Computed properties of CoZnSn8 (C222)

This crystal was derived from NiZnSn8 (C222; itself made from AuSn4 by substitution) by replacing Ni by Co.

PBE: plane-wave DFT, gave the structure
PET-OMat-S: machine-learned potential, relaxed for itself

Computing times, on virtual CPUs of a shared Intel Xeon (Granite Rapids) server
Method | k-points | One run
PBE | 6×6×5 | 3.1 min on 1 CPU
PET-OMat-S | n/a | under 1 s on 1 CPU
One run is the wall time to compute the 10-atom cell from scratch, at fixed geometry with those k-points, plus any analysis of its bands, orbitals and charges, which differs between methods.

The density of states is a broadened average over interpolated bands, and can be 20% or more from the value at the Fermi level itself. The properties listed below are for a state with no moment on Co.

{"space_group": "C222 (No. 21)", "abc_angstrom": [6.495, 11.617, 6.497], "angles": [90, 90, 90], "sites": [["Co", "2a", 0, 0, 0], ["Zn", "2c", 0, 0.5, 0.5], ["Sn", "8l", 0.3175, 0.1219, 0.1585], ["Sn", "8l", 0.1529, 0.1274, 0.6859]]}

Property | PBE | PET-OMat-S
Formation energy (eV/atom) | 0.014 | −0.010
Volume per atom (Å³) | 24.51 | 24.39
Bulk modulus (GPa) | n/a | 48
Density of states at E_F (states/eV per atom) | 0.48 | n/a

It has no band gap in PBE, and the states at the Fermi level are mainly Sn p and Co d.

At 0 K, PET-OMat-S finds no imaginary vibration in a supercell of 80 atoms.